Computed properties of MnFePtNi (Cmmm)

The starting structure is that of NiMn (P4/mmm), with 1/2 of the Mn replaced by Fe and 1/2 of the Ni replaced by Pt in one ordered arrangement.

How was it computed?
LDA: plane-wave DFT (VASP), gave the structure
PET-OMat-S: machine-learned potential, relaxed for itself
r2SCAN: meta-GGA DFT (VASP), at the LDA geometry

Computing times, on virtual CPUs of a shared server
Method | k-points | One run
LDA (VASP) | 7×7×15 | 2.6 min on 8 CPUs
r2SCAN (VASP) | 7×7×15 | 8.3 min on 12 CPUs
PET-OMat-S | n/a | under 1 s on 1 CPU
One run is the wall time to compute the 8-atom cell from scratch, at fixed geometry with those k-points, plus any analysis of its bands, orbitals and charges, which differs between methods.

A machine-learned potential finds that this structure, once disturbed, distorts and gains at least 22 meV per atom. The formation energy's elemental references include antiferromagnetic fcc Mn. Bulk MnFePtNi was computed with parallel spins. At its relaxed geometry under LDA, one antiparallel start ends about 70 meV per magnetic atom higher, and no other order was tried. The k-mesh alone can make changes of about 3% in the density of states, so its trend here is hardly resolved.

Where are the atoms?
The crystal is orthorhombic (Cmmm). Its primitive cell in POSCAR format:
MnFePtNi
1.0
3.5788 -5.0319 0
3.5788 5.0319 0
0 0 2.5677
Mn Fe Ni Pt
2 2 2 2
Direct
0.8955 0.1045 0
0.1045 0.8955 0
0.6163 0.3837 0
0.3837 0.6163 0
0.7453 0.7453 0.5
0.2547 0.2547 0.5
0.5 0 0.5
0 0.5 0.5

What does the calculation predict?
Property | LDA | PET-OMat-S | r2SCAN
Formation energy (eV/atom) | −0.044 | −0.135 | n/a
Spin moment per atom (μB) | 0.82 | n/a | 1.82
Volume per atom (Å³) | 11.56 | 12.12 | n/a
Bulk modulus (GPa) | n/a | 69 | n/a

It has no band gap in LDA, and the states at the Fermi level are mainly Mn d, Fe d and Ni d. In Quantum ESPRESSO, LDA gives a spin moment per atom of 0.90 μB.

What is known of its stability?
At 0 K, PET-OMat-S finds no imaginary vibration in a supercell of 32 atoms.